Relaxed structures: TaCo2

One point defect at a time was put into strained TaCo2: Ta-on-Co antisite (site 1 of 2); Co vacancy (site 2 of 2); Ta vacancy. The perfect cell has 24 atoms. Its lattice was held, and the atoms relaxed.

TaCo2 (R-3m), under +1% of biaxial strain in the (111) plane, spin-polarized, relaxed in PBEsol:
{"group": "R-3m", "cell": {"a": 4.739, "c": 11.438}, "sites": [["Co", "3a", 0, 0, 0], ["Co", "9d", 0, 0.5, 0.5], ["Ta", "6c", 0, 0, 0.3743]]}

A neutral Ta-on-Co antisite (site 1 of 2) in TaCo2 (R-3m), under +1% of biaxial strain in the (111) plane, 24-atom cell, relaxed in PBEsol:
{"group": "C2/m", "cell": {"a": 9.385, "b": 9.478, "c": 6.669, "beta": 90.8}, "sites": [["Co", "2c", 0, 0, 0.5], ["Co", "4e", 0.25, 0.25, 0], ["Co", "4g", 0, 0.2471, 0], ["Co", "4i", 0.2465, 0, 0.4994], ["Co", "8j", 0.1249, 0.3719, 0.2454], ["Co", "8j", 0.1252, 0.1244, 0.2494], ["Ta", "2d", 0, 0.5, 0.5], ["Ta", "4i", 0.1213, 0, 0.8765], ["Ta", "4i", 0.1314, 0.5, 0.888], ["Ta", "8j", 0.1285, 0.2404, 0.6319]]}

A neutral Co vacancy (site 2 of 2) in TaCo2 (R-3m), under +1% of biaxial strain in the (111) plane, 24-atom cell, spin-polarized, relaxed in PBEsol:
{"group": "R-3m", "cell": {"a": 9.478, "c": 11.438}, "sites": [["Co", "9d", 0, 0.5, 0.5], ["Co", "18f", 0, 0.2501, 0], ["Co", "18h", 0.0823, 0.1645, 0.6604], ["Ta", "6c", 0, 0, 0.1252], ["Ta", "18h", 0.0019, 0.5009, 0.8742]]}

A neutral Ta vacancy in TaCo2 (R-3m), under +1% of biaxial strain in the (111) plane, 24-atom cell, spin-polarized, relaxed in PBEsol:
{"group": "R3m", "cell": {"a": 9.478, "c": 11.438}, "sites": [["Co", "3a", 0, 0, 0.8778], ["Co", "9b", 0.0026, 0.5013, 0.8738], ["Co", "9b", 0.0821, 0.1642, 0.043], ["Co", "9b", 0.1672, 0.0836, 0.7133], ["Co", "18c", 0.0801, 0.4111, 0.039], ["Ta", "3a", 0, 0, 0.2735], ["Ta", "9b", 0.0004, 0.5002, 0.5002], ["Ta", "9b", 0.0343, 0.5171, 0.241]]}
